Hf6NbC4N3 (R3m)

The starting structure is that of HfC (Fm-3m), with 3/7 of the C replaced by N and 1/7 of the Hf replaced by Nb in one ordered arrangement.

We optimised the atoms and lattice with plane-wave r2SCAN, keeping the symmetry. For comparison we relaxed it with PBEsol and the machine-learned potential PET-OMAD-S.

Computing times, on virtual CPUs of a shared Intel Xeon (Granite Rapids) server
Method | Work | Runs | Total CPU time
PET-OMAD-S | 4 cells of 14 atoms, relaxed, some with phonons and elastic constants | 145 | 0.8 min
This crystal was computed as one of a series. A total includes any relaxation, mostly from another method's geometry, and further runs for band edges, spin states, other properties or references, whose cells and meshes can differ.

The formation energy's elemental references include diamond-cubic C. The density of states is a broadened average over interpolated bands, and can be 20% or more from the value at the Fermi level itself.

Trigonal, R3m (No. 160, hexagonal axes), with a = 3.246 Å, c = 55.258 Å
C 3a (0, 0, 0.6452), 3a (0, 0, 0.9294), 3a (0, 0, 0.2138), 3a (0, 0, 0.4978)
N 3a (0, 0, 0.7835), 3a (0, 0, 0.0717), 3a (0, 0, 0.3587)
Nb 3a (0, 0, 0.7155)
Hf 3a (0, 0, 0.0013), 3a (0, 0, 0.2863), 3a (0, 0, 0.5715), 3a (0, 0, 0.8568), 3a (0, 0, 0.1423), 3a (0, 0, 0.4261)

Formation energy (eV/atom): r2SCAN gives −1.380, PBEsol gives −1.299, PET-OMAD-S gives −1.328
Volume per atom (Å³): r2SCAN gives 12.00, PBEsol gives 11.76, PET-OMAD-S gives 11.75
Bulk modulus (GPa): PET-OMAD-S gives 247
Density of states within 0.4 eV of E_F (states/eV per atom): r2SCAN gives 0.20, PBEsol gives 0.22

It has no band gap in r2SCAN, and the states at the Fermi level are mainly Hf d and Nb d.

At 0 K, PET-OMAD-S finds it unstable, with imaginary vibration in a supercell of 56 atoms (down to 214i cm⁻¹).